Relaxed structures: KLiTa2O6

In KLiTa2O6, every K atom was replaced by Na or Rb. Each began in the structure of KLiTa2O6, and the atoms and the lattice relaxed within its symmetry.

RbLiTa2O6 (R3m), relaxed in PBE (VASP):
{"group": "R3m", "cell": {"a": 5.672, "c": 14.197}, "sites": [["Li", "3a", 0, 0, 0.192], ["O", "9b", 0.0092, 0.5046, 0.7662], ["O", "9b", 0.1669, 0.3338, 0.5938], ["Rb", "3a", 0, 0, 0.7535], ["Ta", "3a", 0, 0, 0.5013], ["Ta", "3a", 0, 0, 0.9967]]}

RbLiTa2O6 (R3), held on the lattice of KLiTa2O6, relaxed in PBE (VASP):
{"group": "R3", "cell": {"a": 5.63, "c": 14.088}, "sites": [["Li", "3a", 0, 0, 0.8062], ["O", "9b", 0.1604, 0.3341, 0.0733], ["O", "9b", 0.1698, 0.826, 0.5679], ["Rb", "3a", 0, 0, 0.2462], ["Ta", "3a", 0, 0, 0.0023], ["Ta", "3a", 0, 0, 0.4982]]}
